Relaxed structures from a DFT study of interstitial W in AlN (P63mc)

They can include metastable forms and reference structures, such as a clean host or a free molecule. Learned potentials proposed many of the starting structures, and made any amorphous part.

A periodic cell (Al32N32W, charge +4, net moment 2 μB), relaxed in HSE06:
65
Lattice="7.7677 2.6908 -4.9791 -1.5535 8.0724 -4.9791 7.7677 2.6908 4.9791" pbc="T T T"
N 4.664 9.912 -8.093
N 7.754 9.869 -8.056
Al 6.18 8.969 -7.545
Al 3.205 9.089 -7.356
N 6.089 8.931 -5.654
N 4.629 6.332 -5.626
N 7.744 6.335 -5.6
N 10.96 11.598 -5.628
N 3.068 9.017 -5.505
N 9.32 9.103 -5.526
Al 7.576 9.759 -5.175
Al 11.065 9.761 -5.166
Al 4.69 4.575 -4.988
Al 7.713 4.555 -4.989
Al -0.019 7.214 -4.97
Al 3.1 7.197 -4.978
Al 6.179 7.182 -5.013
Al 9.291 7.213 -5.021
Al 4.643 9.91 -4.983
Al 12.481 12.611 -4.995
Al 9.309 10.804 -3.931
N 12.424 7.249 -3.153
N 7.837 9.968 -3.16
N 10.782 9.962 -3.157
N 1.545 4.518 -3.051
N 4.645 4.487 -3.115
N 7.733 4.531 -3.108
N 3.125 7.175 -3.087
N 6.23 7.229 -3.122
N 9.287 7.211 -3.135
N 4.696 9.921 -3.106
N 13.951 9.898 -3.149
N 10.873 4.531 -2.87
Al 9.217 3.575 -2.59
Al 4.708 6.278 -2.566
Al 10.871 6.442 -2.616
Al 3.206 8.951 -2.595
Al -0.04 3.646 -2.507
Al 3.098 3.612 -2.522
Al 6.207 3.626 -2.514
Al 1.559 6.321 -2.514
Al 7.757 6.302 -2.513
Al 6.221 9.003 -2.521
Al 12.432 9.017 -2.534
Al 9.298 8.878 -2.387
N 4.78 6.238 -0.682
N 10.855 6.526 -0.671
N 9.24 3.525 -0.637
N 3.092 3.612 -0.599
N 6.225 3.591 -0.624
W 10.874 4.612 -0.576
N 7.815 6.296 -0.613
N 13.95 6.311 -0.622
N 6.238 9.008 -0.636
N 9.296 9.024 -0.563
N 1.528 0.954 -0.523
Al 4.69 4.477 -0.061
Al 6.264 7.203 -0.054
Al 3.079 1.849 0.044
Al 7.709 4.53 0.01
Al 9.27 7.258 0.053
N 10.859 4.434 1.813
N 7.727 4.543 1.893
Al 6.18 3.64 2.467
Al 9.189 3.713 2.605

A periodic cell (Al32N32W, charge +3, net moment 1 μB), relaxed in HSE06:
65
Lattice="7.7677 2.6908 -4.9791 -1.5535 8.0724 -4.9791 7.7677 2.6908 4.9791" pbc="T T T"
W 6.483 10.623 -9.103
N 4.708 9.867 -8.078
N 7.705 9.919 -7.788
Al 3.121 8.966 -7.451
Al 6.173 8.843 -7.262
N 4.7 6.272 -5.56
N 7.764 6.435 -5.619
N 3.11 8.971 -5.561
N 10.753 11.611 -5.619
N 9.316 8.989 -5.506
N 6.19 8.992 -5.415
Al 7.783 4.736 -5.117
Al 12.234 12.444 -5.116
Al 4.679 4.491 -4.953
Al 3.136 7.166 -4.984
Al 9.355 7.196 -4.987
Al 10.889 9.852 -4.987
Al 6.194 7.185 -4.925
Al 4.618 9.903 -4.932
Al 7.776 9.878 -4.915
N 1.569 4.529 -3.088
N 4.673 4.494 -3.071
N 7.805 4.467 -3.099
N 10.877 4.499 -3.08
N 6.22 7.144 -3.053
N 9.348 7.126 -3.108
N 3.091 7.165 -3.088
N 12.45 7.179 -3.052
N 10.946 9.893 -3.108
N 13.985 9.883 -3.08
N 4.622 9.883 -3.037
N 7.8 9.864 -2.898
Al 6.131 8.925 -2.574
Al 9.493 8.887 -2.61
Al 3.122 3.627 -2.475
Al 0.014 3.659 -2.531
Al 4.649 6.271 -2.475
Al 7.792 6.292 -2.473
Al 10.913 6.279 -2.478
Al 3.067 8.947 -2.531
Al 12.461 8.961 -2.478
Al 6.173 3.628 -2.425
Al 1.567 6.288 -2.438
Al 9.425 3.712 -2.282
Al 7.912 9.8 -0.908
N 9.45 8.912 -0.71
N 1.529 0.938 -0.625
N 3.118 3.599 -0.586
N 6.214 3.604 -0.559
N 4.671 6.289 -0.586
N 7.783 6.3 -0.582
N 10.915 6.272 -0.581
N 6.182 8.995 -0.625
N 14.077 6.241 -0.515
N 9.304 3.623 -0.436
Al 3.118 1.814 0.007
Al 4.657 4.503 0.024
Al 7.729 4.528 0.047
Al 6.217 7.181 0.007
Al 9.359 7.18 -0.005
Al 10.872 4.522 0.054
N 7.749 4.535 1.942
N 10.92 4.521 1.927
Al 9.333 3.707 2.405
Al 6.222 3.6 2.51

A periodic cell (Al32N32W, charge +2, net moment 2 μB), relaxed in HSE06:
65
Lattice="7.7677 2.6908 -4.9791 -1.5535 8.0724 -4.9791 7.7677 2.6908 4.9791" pbc="T T T"
W 6.424 10.642 -9.156
N 4.679 9.836 -8.067
N 7.718 9.896 -7.725
Al 3.117 8.959 -7.444
Al 6.194 8.871 -7.267
N 4.687 6.26 -5.557
N 7.754 6.437 -5.621
N 3.092 8.957 -5.551
N 10.731 11.594 -5.621
N 9.316 8.973 -5.498
N 6.165 8.978 -5.404
Al 7.783 4.741 -5.102
Al 12.214 12.416 -5.103
Al 4.673 4.478 -4.95
Al 3.125 7.154 -4.978
Al 9.348 7.19 -4.982
Al 10.876 9.837 -4.982
Al 7.761 9.87 -4.952
Al 6.182 7.179 -4.925
Al 4.603 9.891 -4.935
N 1.569 4.511 -3.084
N 4.669 4.48 -3.067
N 7.803 4.485 -3.088
N 10.859 4.486 -3.07
N 3.092 7.149 -3.084
N 6.212 7.133 -3.054
N 9.335 7.122 -3.101
N 10.929 9.882 -3.102
N 13.973 9.88 -3.07
N 12.438 7.17 -3.049
N 4.605 9.876 -3.042
N 7.784 9.858 -2.893
Al 6.119 8.918 -2.566
Al 9.463 8.888 -2.605
Al 3.117 3.61 -2.47
Al 0.004 3.653 -2.532
Al 4.646 6.26 -2.47
Al 7.782 6.276 -2.465
Al 10.896 6.267 -2.475
Al 3.053 8.934 -2.532
Al 12.449 8.958 -2.475
Al 6.185 3.605 -2.443
Al 1.539 6.287 -2.449
Al 9.397 3.655 -2.288
Al 7.887 9.798 -0.849
N 9.436 8.903 -0.706
N 1.535 0.972 -0.642
N 3.113 3.591 -0.579
N 6.205 3.593 -0.567
N 4.661 6.272 -0.579
N 7.771 6.298 -0.572
N 10.905 6.265 -0.578
N 6.14 8.948 -0.642
N 14.056 6.236 -0.521
N 9.289 3.626 -0.425
Al 3.103 1.803 0.016
Al 4.652 4.49 0.026
Al 7.718 4.522 0.044
Al 6.204 7.175 0.016
Al 9.349 7.171 0.001
Al 10.856 4.511 0.054
N 7.732 4.529 1.936
N 10.911 4.508 1.926
Al 9.318 3.697 2.414
Al 6.213 3.589 2.517

A periodic cell (Al32N32W, charge +1, net moment 1 μB), relaxed in HSE06:
65
Lattice="7.7677 2.6908 -4.9791 -1.5535 8.0724 -4.9791 7.7677 2.6908 4.9791" pbc="T T T"
W 6.05 10.655 -9.106
N 7.8 9.815 -8.013
N 4.658 9.873 -7.626
Al 3.107 8.971 -7.378
Al 6.205 8.889 -7.295
Al 12.327 12.502 -5.757
N 10.771 11.605 -5.651
N 7.787 6.415 -5.595
N 4.698 6.279 -5.531
N 9.347 8.98 -5.528
N 3.07 8.951 -5.444
N 6.238 8.973 -5.405
Al 7.754 4.713 -5.06
Al 4.645 9.88 -4.982
Al 4.667 4.482 -4.926
Al 3.156 7.147 -4.948
Al 6.216 7.182 -4.915
Al 9.35 7.209 -4.944
Al 7.806 9.879 -4.935
Al 10.89 9.88 -4.948
N 1.58 4.481 -3.067
N 10.822 4.503 -3.066
N 3.105 7.127 -3.073
N 9.321 7.166 -3.055
N 10.897 9.893 -3.055
N 4.647 4.492 -3.027
N 7.725 4.525 -3.036
N 6.221 7.15 -3.041
N 12.388 7.205 -3.039
N 7.821 9.878 -3.041
N 13.981 9.859 -3.043
N 4.644 9.866 -2.879
Al 2.986 8.9 -2.58
Al 0.022 3.632 -2.505
Al 3.111 3.578 -2.455
Al 6.304 8.929 -2.545
Al 9.379 8.955 -2.508
Al 9.322 3.6 -2.422
Al 1.568 6.249 -2.444
Al 4.662 6.277 -2.445
Al 7.773 6.281 -2.435
Al 10.869 6.277 -2.444
Al 12.429 8.987 -2.447
Al 6.134 3.627 -2.311
N 3.102 3.584 -0.559
N 4.664 6.293 -0.554
N 13.982 6.362 -0.633
N 6.285 8.923 -0.638
N 9.45 8.895 -0.622
N 1.502 0.864 -0.524
N 9.31 3.591 -0.544
N 10.907 6.247 -0.549
N 7.786 6.287 -0.541
N 6.199 3.639 -0.421
Al 7.965 9.731 -0.079
Al 3.066 1.799 0.039
Al 9.366 7.134 0.027
Al 6.217 7.174 0.042
Al 4.621 4.518 0.061
Al 7.785 4.51 0.053
Al 10.875 4.471 0.05
N 7.802 4.515 1.944
N 10.88 4.471 1.954
Al 6.21 3.696 2.436
Al 9.327 3.585 2.531

A periodic cell (Al32N32W), relaxed in HSE06:
65
Lattice="7.7677 2.6908 -4.9791 -1.5535 8.0724 -4.9791 7.7677 2.6908 4.9791" pbc="T T T"
N 4.476 9.785 -8.123
Al 6.208 9.001 -7.422
N 7.773 6.45 -5.652
N 10.729 11.571 -5.651
N 4.71 6.271 -5.555
N 9.327 8.966 -5.551
N 3.092 8.952 -5.529
N 6.194 9.003 -5.539
Al 7.757 4.763 -5.076
Al 12.182 12.429 -5.076
Al 3.17 7.153 -4.971
Al 6.21 7.229 -4.956
Al 9.348 7.198 -4.973
Al 10.87 9.832 -4.973
Al 4.64 9.88 -4.955
Al 7.765 9.868 -4.968
Al 4.669 4.481 -4.934
W 7.762 2.69 -4.083
N 1.609 4.458 -3.089
N 10.847 4.485 -3.067
N 7.748 4.687 -3.145
N 0.18 7.071 -3.149
N 3.159 7.142 -3.089
N 6.217 7.226 -3.057
N 9.338 7.18 -3.088
N 12.422 7.18 -3.055
N 10.88 9.851 -3.088
N 13.968 9.891 -3.067
N 4.671 4.479 -3.044
N 4.633 9.874 -3.042
N 7.769 9.867 -3.05
Al 3.134 3.559 -2.472
Al 1.622 6.239 -2.476
Al 4.699 6.27 -2.473
Al 7.772 6.345 -2.461
Al 10.874 6.267 -2.477
Al 3.056 8.931 -2.548
Al 6.2 8.995 -2.463
Al 9.356 8.95 -2.546
Al 12.439 8.977 -2.477
Al 10.82 11.624 -2.46
Al 6.23 3.579 -2.437
Al 9.291 3.579 -2.443
N 9.475 8.881 -0.674
N 1.544 0.895 -0.552
N 3.113 3.58 -0.573
N 6.201 3.596 -0.553
N 9.282 3.589 -0.56
N 10.907 6.24 -0.576
N 4.67 6.277 -0.573
N 13.982 6.279 -0.55
N 6.212 8.978 -0.554
N 7.776 6.3 -0.55
Al 8.012 9.725 -0.095
Al 3.091 1.792 0.035
Al 4.653 4.489 0.024
Al 7.746 4.496 0.024
Al 10.827 4.462 0.023
Al 9.373 7.133 0.008
Al 6.209 7.191 0.034
N 7.748 4.506 1.937
N 10.833 4.458 1.923
Al 7.776 6.342 2.43
Al 6.198 3.597 2.516
Al 9.292 3.588 2.517

A periodic cell (Al32N32W, charge +6), relaxed in HSE06:
65
Lattice="7.7677 2.6908 -4.9791 -1.5535 8.0724 -4.9791 7.7677 2.6908 4.9791" pbc="T T T"
N 4.671 9.914 -8.086
N 7.76 9.861 -8.046
Al 6.18 8.96 -7.535
Al 3.23 9.078 -7.347
N 4.617 6.317 -5.626
N 7.736 6.339 -5.597
N 6.094 8.943 -5.648
N 3.086 9.006 -5.483
N 9.32 9.103 -5.525
N 10.864 11.653 -5.547
Al 7.593 9.723 -5.147
Al 11.048 9.722 -5.139
Al 4.722 4.58 -4.977
Al 7.704 4.571 -4.99
Al -0.019 7.191 -4.972
Al 3.099 7.178 -4.975
Al 6.17 7.184 -5.012
Al 9.274 7.212 -5.029
Al 4.659 9.922 -4.98
Al 12.512 12.641 -4.971
Al 9.312 10.823 -3.903
N 12.436 7.254 -3.152
N 7.833 9.975 -3.166
N 10.787 9.967 -3.162
N 1.548 4.512 -3.053
N 4.642 4.485 -3.115
N 7.726 4.537 -3.101
N 3.12 7.168 -3.072
N 6.221 7.233 -3.124
N 9.278 7.216 -3.131
N 4.696 9.928 -3.092
N 13.956 9.899 -3.146
N 10.872 4.54 -2.768
Al 9.182 3.552 -2.693
Al 10.873 6.48 -2.73
Al 3.239 8.929 -2.684
Al 4.713 6.275 -2.56
Al -0.043 3.649 -2.5
Al 3.099 3.617 -2.53
Al 6.2 3.626 -2.508
Al 1.56 6.307 -2.507
Al 7.739 6.312 -2.513
Al 6.223 8.998 -2.516
Al 12.441 9.025 -2.531
Al 9.295 8.883 -2.387
W 10.876 4.606 -0.765
N 4.775 6.249 -0.68
N 3.096 3.625 -0.586
N 6.243 3.596 -0.622
N 9.337 3.58 -0.558
N 7.809 6.299 -0.618
N 13.953 6.314 -0.621
N 10.857 6.423 -0.619
N 6.225 9.007 -0.634
N 9.302 9.009 -0.563
N 1.516 0.941 -0.502
Al 3.081 1.842 -0.147
Al 4.709 4.487 -0.07
Al 7.682 4.564 0.032
Al 6.255 7.208 -0.048
Al 9.234 7.259 0.064
N 10.861 4.418 1.861
N 7.727 4.545 1.898
Al 6.188 3.647 2.474
Al 9.169 3.704 2.613

A periodic cell (Al32N32W, charge +4), relaxed in HSE06:
65
Lattice="7.7677 2.6908 -4.9791 -1.5535 8.0724 -4.9791 7.7677 2.6908 4.9791" pbc="T T T"
N 4.676 9.926 -8.098
N 7.757 9.871 -8.066
Al 6.189 8.973 -7.542
Al 3.236 9.11 -7.329
N 6.115 8.947 -5.651
N 11.028 11.651 -5.695
N 4.627 6.31 -5.625
N 7.744 6.344 -5.604
N 9.323 9.081 -5.561
N 3.085 9.018 -5.485
Al 7.615 9.794 -5.191
Al 11.028 9.8 -5.181
Al 4.661 4.539 -4.99
Al 7.7 4.574 -4.996
Al 0 7.198 -4.977
Al 3.111 7.184 -4.98
Al 6.177 7.186 -5.016
Al 9.295 7.212 -5.019
Al 4.669 9.93 -4.992
Al 12.517 12.643 -5.005
Al 9.313 10.815 -3.789
N 1.543 4.514 -3.058
N 4.64 4.494 -3.112
N 7.711 4.548 -3.127
N 3.129 7.178 -3.09
N 6.224 7.237 -3.124
N 9.297 7.191 -3.126
N 12.405 7.237 -3.137
N 4.718 9.94 -3.125
N 13.944 9.903 -3.146
N 7.83 9.975 -3.144
N 10.797 9.972 -3.138
N 10.874 4.502 -2.867
Al 9.195 3.586 -2.662
Al 3.23 8.963 -2.664
Al 4.706 6.281 -2.558
Al 10.87 6.402 -2.55
Al 3.096 3.625 -2.514
Al 6.197 3.642 -2.516
Al -0.043 3.659 -2.51
Al 1.562 6.313 -2.528
Al 7.746 6.31 -2.514
Al 6.224 9.008 -2.525
Al 12.431 9.009 -2.532
Al 9.308 8.845 -2.376
N 9.168 3.576 -0.709
N 4.753 6.254 -0.669
N 3.087 3.612 -0.597
N 6.201 3.61 -0.628
W 10.872 4.39 -0.56
N 7.791 6.318 -0.618
N 13.958 6.328 -0.629
N 10.856 6.382 -0.624
N 6.25 9.018 -0.641
N 9.317 8.995 -0.558
N 1.528 0.955 -0.505
Al 6.247 7.217 -0.053
Al 3.085 1.853 0.036
Al 4.664 4.49 -0.047
Al 7.672 4.564 -0.005
Al 9.294 7.208 0.049
N 10.861 4.462 1.856
N 7.719 4.556 1.881
Al 6.176 3.65 2.464
Al 9.164 3.737 2.629

A periodic cell (Al32N32W, charge +2), relaxed in HSE06:
65
Lattice="7.7677 2.6908 -4.9791 -1.5535 8.0724 -4.9791 7.7677 2.6908 4.9791" pbc="T T T"
W 6.029 10.649 -9.103
N 7.76 9.846 -8.015
N 4.714 9.906 -7.73
Al 3.135 8.983 -7.378
Al 6.219 8.852 -7.275
Al 12.314 12.49 -5.818
N 10.769 11.604 -5.654
N 7.782 6.412 -5.59
N 4.705 6.271 -5.532
N 3.091 8.961 -5.458
N 9.336 8.984 -5.536
N 6.22 8.978 -5.401
Al 7.758 4.711 -5.068
Al 3.161 7.146 -4.959
Al 4.665 4.48 -4.927
Al 6.213 7.178 -4.908
Al 9.347 7.213 -4.946
Al 4.643 9.88 -4.914
Al 7.803 9.881 -4.927
Al 10.884 9.879 -4.949
N 1.574 4.487 -3.071
N 10.823 4.506 -3.074
N 3.091 7.126 -3.083
N 9.32 7.162 -3.056
N 10.908 9.908 -3.054
N 4.644 4.497 -3.03
N 7.731 4.486 -3.036
N 6.221 7.146 -3.033
N 12.395 7.202 -3.033
N 7.823 9.875 -3.032
N 13.984 9.854 -3.048
N 4.64 9.859 -2.876
Al 2.967 8.889 -2.583
Al 0.026 3.629 -2.503
Al 3.104 3.585 -2.453
Al 6.312 8.923 -2.546
Al 9.389 8.955 -2.512
Al 9.346 3.619 -2.388
Al 1.556 6.252 -2.45
Al 4.649 6.283 -2.446
Al 7.776 6.276 -2.438
Al 10.87 6.28 -2.443
Al 12.429 8.983 -2.448
Al 6.111 3.659 -2.29
N 3.098 3.586 -0.559
N 4.66 6.293 -0.556
N 14 6.324 -0.616
N 6.263 8.949 -0.623
N 9.449 8.896 -0.624
N 1.493 0.855 -0.512
N 9.312 3.596 -0.524
N 10.911 6.245 -0.549
N 7.781 6.286 -0.547
N 6.196 3.625 -0.416
Al 7.964 9.732 -0.1
Al 3.074 1.803 0.032
Al 9.367 7.132 0.023
Al 6.213 7.168 0.038
Al 4.614 4.518 0.066
Al 7.784 4.511 0.062
Al 10.882 4.474 0.061
N 7.806 4.512 1.955
N 10.9 4.473 1.966
Al 6.213 3.699 2.436
Al 9.338 3.585 2.526

A periodic cell (Al32N32W, charge +3, net moment 3 μB), relaxed in HSE06:
65
Lattice="7.7677 2.6908 -4.9791 -1.5535 8.0724 -4.9791 7.7677 2.6908 4.9791" pbc="T T T"
W 6.029 10.649 -9.116
N 7.721 9.854 -8.053
N 4.705 9.899 -7.733
Al 3.118 8.973 -7.397
Al 6.209 8.859 -7.224
Al 12.289 12.479 -5.87
N 10.761 11.601 -5.66
N 7.78 6.438 -5.599
N 4.721 6.258 -5.528
N 3.093 8.957 -5.465
N 9.326 8.995 -5.542
N 6.219 8.983 -5.368
Al 7.791 4.737 -5.135
Al 3.176 7.138 -4.966
Al 10.882 9.879 -4.951
Al 4.665 4.473 -4.912
Al 6.212 7.176 -4.893
Al 9.35 7.223 -4.95
Al 4.635 9.876 -4.902
Al 7.805 9.885 -4.908
N 7.72 4.443 -3.078
N 1.569 4.495 -3.078
N 10.817 4.502 -3.077
N 3.086 7.121 -3.091
N 9.318 7.148 -3.062
N 10.909 9.897 -3.059
N 4.654 4.486 -3.016
N 6.221 7.14 -3.019
N 12.398 7.2 -3.024
N 7.829 9.872 -3.013
N 13.979 9.877 -3.039
N 4.636 9.854 -2.866
Al 2.953 8.876 -2.594
Al 6.317 8.922 -2.554
Al 3.099 3.59 -2.454
Al 0.021 3.651 -2.512
Al 1.555 6.251 -2.456
Al 9.4 8.941 -2.521
Al 9.354 3.626 -2.373
Al 4.644 6.276 -2.441
Al 7.776 6.271 -2.442
Al 10.873 6.278 -2.442
Al 12.433 8.981 -2.445
Al 6.105 3.648 -2.243
N 3.096 3.591 -0.56
N 4.66 6.299 -0.553
N 14.026 6.292 -0.585
N 9.471 8.882 -0.637
N 6.253 8.993 -0.591
N 1.492 0.855 -0.519
N 9.305 3.598 -0.518
N 10.919 6.241 -0.55
N 7.776 6.285 -0.55
N 6.198 3.624 -0.388
Al 8.012 9.749 -0.15
Al 3.086 1.812 0.029
Al 9.373 7.125 0.018
Al 6.207 7.173 0.048
Al 4.609 4.526 0.075
Al 7.782 4.518 0.081
Al 10.883 4.476 0.063
N 7.805 4.523 1.977
N 10.892 4.479 1.963
Al 6.215 3.7 2.425
Al 9.342 3.589 2.514

A periodic cell (Al32N32W, charge +6), relaxed in DD-RSH-CAM:
65
Lattice="7.7677 2.6908 -4.9791 -1.5535 8.0724 -4.9791 7.7677 2.6908 4.9791" pbc="T T T"
N 7.781 9.849 -8.099
N 4.694 9.915 -8.016
Al 6.238 8.985 -7.509
Al 3.343 9.009 -7.21
N 4.642 6.286 -5.632
N 7.726 6.342 -5.613
N 6.182 8.977 -5.622
N 9.322 9.045 -5.579
N 3.166 8.979 -5.307
N 10.753 11.69 -5.322
Al 7.692 9.759 -5.083
Al 10.967 9.76 -5.098
Al 4.685 4.534 -4.975
Al 7.595 4.613 -4.996
Al 3.102 7.057 -4.994
Al 6.176 7.203 -5.007
Al 9.254 7.221 -5.041
Al 4.788 9.992 -4.985
Al 12.457 12.616 -4.921
Al 9.316 11.11 -3.77
Al 9.226 3.578 -3.275
Al 3.19 8.947 -3.257
N 9.252 7.226 -3.153
N 12.44 7.263 -3.163
N 1.554 4.494 -3.076
N 4.646 4.49 -3.101
N 7.716 4.56 -3.125
N 3.112 7.146 -3.115
N 6.212 7.231 -3.12
N 4.705 9.947 -3.112
N 13.954 9.915 -3.13
N 7.86 10.008 -3.111
N 10.762 10.004 -3.118
N 10.868 4.51 -2.888
Al 10.858 6.457 -2.913
Al 6.226 3.643 -2.492
Al -0.042 3.653 -2.507
Al 3.104 3.664 -2.479
Al 1.562 6.303 -2.519
Al 4.689 6.298 -2.541
Al 7.735 6.313 -2.5
Al 6.181 8.983 -2.505
Al 12.45 9.014 -2.532
Al 9.301 8.906 -2.441
W 10.868 4.547 -0.976
N 4.715 6.292 -0.658
N 10.858 6.346 -0.663
Al 3.097 1.834 -0.55
N 6.274 3.644 -0.612
N 7.78 6.293 -0.603
N 13.922 6.281 -0.609
N 6.172 8.994 -0.631
N 9.307 8.952 -0.605
N 3.105 3.666 -0.521
N 1.472 0.905 -0.336
N 9.441 3.617 -0.309
Al 4.726 4.53 -0.069
Al 6.219 7.199 -0.034
Al 9.254 7.196 0.034
Al 7.742 9.748 -0.021
Al 7.736 4.568 0.077
N 7.712 4.534 1.961
Al 6.152 3.637 2.489
N 10.869 4.396 2.457
Al 9.071 3.631 2.746

A periodic cell (Al32N32W, charge +5, net moment 1 μB), relaxed in DD-RSH-CAM:
65
Lattice="7.7677 2.6908 -4.9791 -1.5535 8.0724 -4.9791 7.7677 2.6908 4.9791" pbc="T T T"
N 4.664 9.909 -8.094
N 7.753 9.876 -8.049
Al 6.178 8.966 -7.544
Al 3.206 9.072 -7.385
N 6.083 8.936 -5.654
N 4.626 6.337 -5.623
N 7.743 6.333 -5.594
N 10.872 11.615 -5.571
N 3.064 9.015 -5.529
N 9.318 9.105 -5.517
Al 7.569 9.741 -5.172
Al 11.066 9.741 -5.162
Al 4.739 4.604 -4.978
Al 7.727 4.552 -4.987
Al -0.027 7.219 -4.971
Al 3.097 7.203 -4.976
Al 6.18 7.187 -5.011
Al 9.283 7.211 -5.018
Al 4.633 9.905 -4.981
Al 12.484 12.616 -4.983
Al 9.308 10.754 -3.978
N 12.429 7.249 -3.15
N 7.838 9.957 -3.167
N 10.777 9.951 -3.164
N 4.65 4.49 -3.115
N 7.748 4.52 -3.098
N 3.122 7.182 -3.076
N 6.232 7.224 -3.122
N 9.289 7.211 -3.127
N 4.679 9.91 -3.093
N 13.955 9.896 -3.146
N 1.546 4.521 -3.05
N 10.872 4.537 -2.834
Al 10.875 6.438 -2.702
Al 9.23 3.571 -2.581
Al 4.711 6.284 -2.565
Al 3.192 8.948 -2.583
Al -0.041 3.64 -2.499
Al 3.101 3.628 -2.522
Al 6.214 3.62 -2.511
Al 1.557 6.326 -2.511
Al 7.755 6.297 -2.515
Al 6.213 8.994 -2.519
Al 12.436 9.018 -2.532
Al 9.295 8.88 -2.383
N 4.781 6.24 -0.684
N 9.323 3.539 -0.58
N 3.097 3.61 -0.595
N 6.239 3.588 -0.62
W 10.87 4.711 -0.56
N 7.816 6.291 -0.613
N 13.953 6.309 -0.62
N 10.858 6.524 -0.643
N 6.227 9.005 -0.633
N 9.292 9.028 -0.56
N 1.532 0.951 -0.548
Al 4.706 4.479 -0.065
Al 3.079 1.838 0.003
Al 7.706 4.535 0.022
Al 6.259 7.202 -0.048
Al 9.223 7.286 0.065
N 10.859 4.419 1.712
N 7.726 4.539 1.894
Al 6.184 3.633 2.468
Al 9.188 3.695 2.577

A periodic cell (Al32N32W, charge +4, net moment 2 μB), relaxed in DD-RSH-CAM:
65
Lattice="7.7677 2.6908 -4.9791 -1.5535 8.0724 -4.9791 7.7677 2.6908 4.9791" pbc="T T T"
N 4.665 9.912 -8.091
N 7.754 9.87 -8.058
Al 6.182 8.969 -7.543
Al 3.206 9.088 -7.357
N 6.095 8.935 -5.652
N 4.631 6.333 -5.626
N 7.744 6.334 -5.599
N 10.957 11.599 -5.627
N 3.071 9.017 -5.507
N 9.32 9.104 -5.527
Al 7.58 9.762 -5.175
Al 11.061 9.764 -5.166
Al 4.689 4.577 -4.99
Al 7.714 4.554 -4.987
Al -0.018 7.213 -4.971
Al 3.1 7.197 -4.98
Al 6.18 7.184 -5.013
Al 9.291 7.212 -5.018
Al 4.644 9.911 -4.983
Al 12.482 12.612 -4.992
Al 9.309 10.801 -3.922
N 12.423 7.249 -3.153
N 7.84 9.967 -3.16
N 10.778 9.963 -3.158
N 1.544 4.518 -3.055
N 4.646 4.488 -3.116
N 7.734 4.529 -3.108
N 3.124 7.176 -3.089
N 6.229 7.227 -3.121
N 9.288 7.211 -3.134
N 4.694 9.919 -3.106
N 13.952 9.899 -3.148
N 10.873 4.532 -2.87
Al 9.218 3.574 -2.589
Al 4.706 6.278 -2.565
Al 10.872 6.443 -2.616
Al 3.205 8.95 -2.594
Al -0.039 3.645 -2.506
Al 3.098 3.614 -2.523
Al 6.207 3.626 -2.514
Al 1.559 6.322 -2.517
Al 7.757 6.301 -2.513
Al 6.218 9 -2.52
Al 12.435 9.015 -2.533
Al 9.298 8.877 -2.387
N 4.775 6.241 -0.681
N 10.856 6.524 -0.674
N 9.243 3.526 -0.635
N 3.092 3.613 -0.601
N 6.223 3.593 -0.623
W 10.874 4.611 -0.576
N 7.812 6.296 -0.613
N 13.949 6.312 -0.621
N 6.237 9.008 -0.636
N 9.297 9.024 -0.565
N 1.527 0.954 -0.526
Al 4.69 4.48 -0.06
Al 6.261 7.203 -0.053
Al 3.08 1.848 0.036
Al 7.707 4.53 0.011
Al 9.27 7.258 0.049
N 10.859 4.426 1.816
N 7.726 4.542 1.894
Al 6.18 3.639 2.467
Al 9.188 3.712 2.604

A periodic cell (Al32N32W, charge +3, net moment 1 μB), relaxed in DD-RSH-CAM:
65
Lattice="7.7677 2.6908 -4.9791 -1.5535 8.0724 -4.9791 7.7677 2.6908 4.9791" pbc="T T T"
W 6.485 10.621 -9.103
N 4.71 9.869 -8.077
N 7.703 9.92 -7.785
Al 3.12 8.966 -7.452
Al 6.174 8.845 -7.26
N 4.699 6.272 -5.559
N 7.765 6.43 -5.617
N 3.11 8.972 -5.562
N 10.758 11.613 -5.616
N 9.316 8.989 -5.506
N 6.191 8.989 -5.416
Al 7.783 4.732 -5.117
Al 12.237 12.446 -5.116
Al 4.678 4.491 -4.951
Al 3.135 7.167 -4.984
Al 9.354 7.196 -4.987
Al 10.888 9.852 -4.987
Al 6.195 7.183 -4.925
Al 4.62 9.901 -4.933
Al 7.776 9.878 -4.918
N 1.567 4.528 -3.088
N 4.673 4.495 -3.069
N 7.805 4.465 -3.098
N 10.876 4.498 -3.077
N 6.219 7.145 -3.054
N 9.349 7.128 -3.108
N 3.091 7.167 -3.088
N 12.45 7.18 -3.052
N 10.945 9.892 -3.108
N 13.985 9.884 -3.077
N 4.623 9.882 -3.039
N 7.8 9.865 -2.896
Al 6.13 8.924 -2.575
Al 9.493 8.887 -2.608
Al 3.121 3.627 -2.474
Al 0.014 3.658 -2.53
Al 4.648 6.272 -2.474
Al 7.792 6.294 -2.473
Al 10.913 6.279 -2.478
Al 3.068 8.948 -2.529
Al 12.461 8.961 -2.478
Al 6.173 3.628 -2.424
Al 1.566 6.288 -2.439
Al 9.424 3.71 -2.281
Al 7.911 9.801 -0.915
N 9.445 8.914 -0.711
N 1.53 0.935 -0.627
N 3.117 3.598 -0.585
N 6.214 3.604 -0.559
N 4.671 6.29 -0.585
N 7.782 6.3 -0.583
N 10.914 6.273 -0.58
N 6.184 8.996 -0.627
N 14.078 6.24 -0.517
N 9.307 3.624 -0.437
Al 3.118 1.814 0.009
Al 4.657 4.503 0.024
Al 7.731 4.528 0.046
Al 6.217 7.181 0.009
Al 9.357 7.181 -0.005
Al 10.873 4.522 0.054
N 7.75 4.535 1.94
N 10.919 4.521 1.925
Al 9.332 3.708 2.405
Al 6.222 3.6 2.507
